InAl4BN6 (P3m1)

The starting structure is that of AlN (P6_3mc), with 1/6 of the Al replaced by B and 1/6 of the Al replaced by In in one ordered arrangement.

How was it computed?
VASP relaxed the cell in PBEsol, with PBE PAW potentials (B, N, Al, In_d), a 520 eV cutoff, Gaussian smearing of 0.02 eV. That geometry also served for the hybrid HSE06@PBE (GPAW). A copy was also relaxed with the machine-learned potential SevenNet-0.

Computing times, on virtual CPUs of a shared server
Method | k-points | One run
PBEsol (VASP) | 10×10×2 | not given
mBJ (VASP) | 10×10×2 | not given
HSE06@PBE (GPAW) | 6×6×1 | 2.7 min on 2 CPUs
SevenNet-0 | n/a | under 1 s on 1 CPU
One run is the wall time to compute the 12-atom cell from scratch, at fixed geometry with those k-points, plus any analysis of its bands, orbitals and charges, which differs between methods.

A machine-learned potential finds that this structure, once disturbed, distorts and gains at least 114 meV per atom.

Where are the atoms?
The crystal is trigonal (P3m1). Its primitive cell in extended XYZ format, in Å:
12
Lattice="3.0937 0 0 -1.5469 2.6793 0 0 0 15.2111" pbc="T T T"
B 0 0 7.545
N 0 0 4.496
N 1.547 0.893 1.979
N 0 0 9.037
N 1.547 0.893 7.031
N 0 0 14.675
N 1.547 0.893 12.178
Al 0 0 2.619
Al 1.547 0.893 5.135
Al 0 0 12.797
Al 1.547 0.893 0.103
In 1.547 0.893 10.022

What does the calculation predict?
Property | Method and value
Band gap (eV) | PBEsol gives 1.20, HSE06@PBE gives 2.28
Formation energy (eV/atom) | PBEsol gives −0.974, SevenNet-0 gives −0.909
Volume per atom (Å³) | PBEsol gives 10.51, SevenNet-0 gives 10.70
Harmonic-mean electron mass (m_e) | PBEsol gives 0.463
Harmonic-mean hole mass (m_e) | PBEsol gives 0.90

In PBEsol the gap is direct; the valence edge is mainly N p; the conduction edge is mainly N p and N s.

What is known of its stability?
At 0 K, SevenNet-0 finds it unstable against strain.